Relaxed structures: FeCoAs

In FeCoAs, one Co atom in 9 was replaced by Mn, Rh or Ir. All runs used one cell of 27 atoms, in which the atoms and the lattice relaxed.

FeCoAs (P31m), spin-polarized, relaxed in r2SCAN:
{"group": "P31m", "cell": {"a": 6.018, "c": 3.577}, "sites": [["As", "1a", 0, 0, 0.0001], ["As", "2b", "1/3", "2/3", 0.4996], ["Co", "3c", 0, 0.7461, 0.5002], ["Fe", "3c", 0, 0.4126, 0.0001]]}

FeCoAs (started in P31m), spin-polarized, relaxed in PBEsol:
{"group": "P-62m", "cell": {"a": 5.888, "c": 3.542}, "sites": [["As", "1a", 0, 0, 0], ["As", "2d", "1/3", "2/3", 0.5], ["Co", "3g", 0, 0.7451, 0.5], ["Fe", "3f", 0, 0.4041, 0]]}

Mn substituting for Co in FeCoAs (P31m), 1 in 9, spin-polarized, relaxed in r2SCAN:
27
Lattice="6.1065 0 3.5568 -3.0531 5.2101 3.5567 -3.0531 -5.2101 3.5567" pbc="T T T"
Fe -1.313 -2.108 3.539
As -0.067 0 3.548
Fe 2.49 0 3.487
Fe -1.313 2.108 3.539
Co 4.554 0 5.241
As -0.096 -3.402 5.35
As 3.066 -1.728 5.297
Co 0.808 -1.32 5.289
Co 0.808 1.32 5.289
As 3.066 1.728 5.297
As -0.096 3.402 5.35
Co -2.327 -3.855 5.359
As -3.057 -1.707 5.365
Co -1.534 0 5.401
As -3.057 1.707 5.365
Co -2.327 3.855 5.359
Fe 1.801 -3.061 7.07
As 0.13 0 7.077
Fe 2.55 0 7.1
Fe 1.801 3.061 7.07
Fe -1.26 -2.082 7.178
As -6 0 7.151
Fe -3.548 0 7.212
Fe -1.26 2.082 7.178
Co 0.796 -1.314 8.903
Mn -1.52 0 8.915
Co 0.796 1.314 8.903

Mn substituting for Co in FeCoAs (P31m), 1 in 9, spin-polarized, relaxed in PBEsol:
27
Lattice="5.9367 0 3.519 -2.9686 5.1246 3.5195 -2.9686 -5.1246 3.5195" pbc="T T T"
Fe -1.217 -2.057 3.518
As -0.017 0 3.519
Fe 2.394 0 3.498
Fe -1.217 2.057 3.518
Co -2.235 -3.807 5.285
As -0.043 -3.391 5.293
As -2.969 -1.698 5.288
As 2.972 -1.706 5.26
Co 0.762 -1.308 5.27
Co -1.51 0 5.296
Co 4.421 0 5.253
Co 0.762 1.308 5.27
As -2.969 1.698 5.288
As 2.972 1.706 5.26
As -0.043 3.391 5.293
Co -2.235 3.807 5.285
Fe 1.778 -3.057 7.017
As -5.894 0 7.045
As 0.05 0 7.029
Fe 2.425 0 7.031
Fe 1.778 3.057 7.017
Fe -1.213 -2.038 7.066
Fe -3.512 0 7.07
Fe -1.213 2.038 7.066
Co 0.767 -1.313 8.798
Mn -1.509 0 8.801
Co 0.767 1.313 8.798

Rh substituting for Co in FeCoAs (P31m), 1 in 9, spin-polarized, relaxed in r2SCAN:
27
Lattice="6.0924 0 3.5906 -3.0435 5.2182 3.5862 -3.0435 -5.2182 3.5862" pbc="T T T"
As 0.063 0 0.038
Co 0.752 -1.339 1.822
Fe -1.278 -2.141 3.57
As -0.04 0 3.587
Fe 2.451 0 3.598
Fe -1.278 2.141 3.57
Co -2.292 -3.879 5.408
As -0.067 -3.412 5.384
As -3.032 -1.722 5.391
As 3.054 -1.743 5.364
Co 0.798 -1.317 5.359
Co -1.527 0 5.398
Co 4.541 0 5.361
Co 0.798 1.317 5.359
As -3.032 1.722 5.391
As 3.054 1.743 5.364
As -0.067 3.412 5.384
As 0.077 0 7.142
Fe 1.827 -3.041 7.188
Fe -1.253 -2.143 7.181
Fe -3.608 0 7.175
Fe 2.54 0 7.161
Fe -1.253 2.143 7.181
Fe 1.827 3.041 7.188
Co 0.815 -1.327 8.964
Rh -1.563 0 8.984
Co 0.815 1.327 8.964

Rh substituting for Co in FeCoAs (P31m), 1 in 9, spin-polarized, relaxed in PBEsol:
27
Lattice="5.9664 0 3.5512 -2.9827 5.1098 3.5503 -2.9827 -5.1098 3.5503" pbc="T T T"
As 0.046 0 0.033
Fe -1.247 -2.047 3.545
As -0.046 0 3.55
Fe -1.247 2.047 3.545
Fe 2.348 0 3.555
As -0.077 -3.333 5.316
As 2.992 -1.709 5.304
Co 0.786 -1.294 5.301
Co 4.437 0 5.297
Co 0.786 1.294 5.301
As 2.992 1.709 5.304
As -0.077 3.333 5.316
Co -2.254 -3.794 5.352
As -2.975 -1.684 5.351
Co -1.506 0 5.354
As -2.975 1.684 5.351
Co -2.254 3.794 5.352
Fe 1.821 -3.007 7.111
Fe -1.164 -2.072 7.099
Fe -3.584 0 7.105
As 0.075 0 7.074
Fe 2.447 0 7.089
Fe -1.164 2.072 7.099
Fe 1.821 3.007 7.111
Co 0.796 -1.3 8.877
Rh -1.556 0 8.884
Co 0.796 1.3 8.877

Ir substituting for Co in FeCoAs (P31m), 1 in 9, spin-polarized, relaxed in r2SCAN:
27
Lattice="6.0844 0 3.5994 -3.0405 5.2263 3.5966 -3.0405 -5.2263 3.5966" pbc="T T T"
As 0.069 0 0.052
Co 0.744 -1.344 1.831
Co 0.744 1.344 1.831
Fe -1.28 -2.147 3.575
As -0.038 0 3.596
Fe 2.454 0 3.61
Fe -1.28 2.147 3.575
As -0.08 -3.405 5.398
As -3.031 -1.723 5.406
As 3.05 -1.742 5.378
Co 0.794 -1.319 5.369
Co -1.526 0 5.399
Co 4.535 0 5.389
Co 0.794 1.319 5.369
As -3.031 1.723 5.406
As 3.05 1.742 5.378
As -0.08 3.405 5.398
Fe 1.833 -3.046 7.212
Fe -1.241 -2.138 7.202
Fe -3.598 0 7.189
As 0.082 0 7.15
Fe 2.537 0 7.182
Fe -1.241 2.138 7.202
Fe 1.833 3.046 7.212
Co 0.804 -1.329 8.99
Ir -1.57 0 9.011
Co 0.804 1.329 8.99

Ir substituting for Co in FeCoAs (P31m), 1 in 9, spin-polarized, relaxed in PBEsol:
27
Lattice="5.9664 0 3.5607 -2.983 5.113 3.5604 -2.983 -5.113 3.5604" pbc="T T T"
As 0.057 0 0.046
Co 0.724 -1.318 1.813
Co 0.724 1.318 1.813
Fe -1.252 -2.049 3.552
As -0.046 0 3.56
Fe 2.354 0 3.569
Fe -1.252 2.049 3.552
As -0.093 -3.316 5.332
As 2.993 -1.712 5.317
Co 0.79 -1.292 5.311
Co 4.438 0 5.318
Co 0.79 1.292 5.311
As 2.993 1.712 5.317
As -0.093 3.316 5.332
As -2.978 -1.684 5.364
Co -1.507 0 5.362
As -2.978 1.684 5.364
Fe 1.827 -3.012 7.133
Fe -1.161 -2.065 7.12
Fe -3.577 0 7.119
As 0.085 0 7.082
Fe 2.45 0 7.107
Fe -1.161 2.065 7.12
Fe 1.827 3.012 7.133
Co 0.791 -1.298 8.902
Ir -1.566 0 8.912
Co 0.791 1.298 8.902
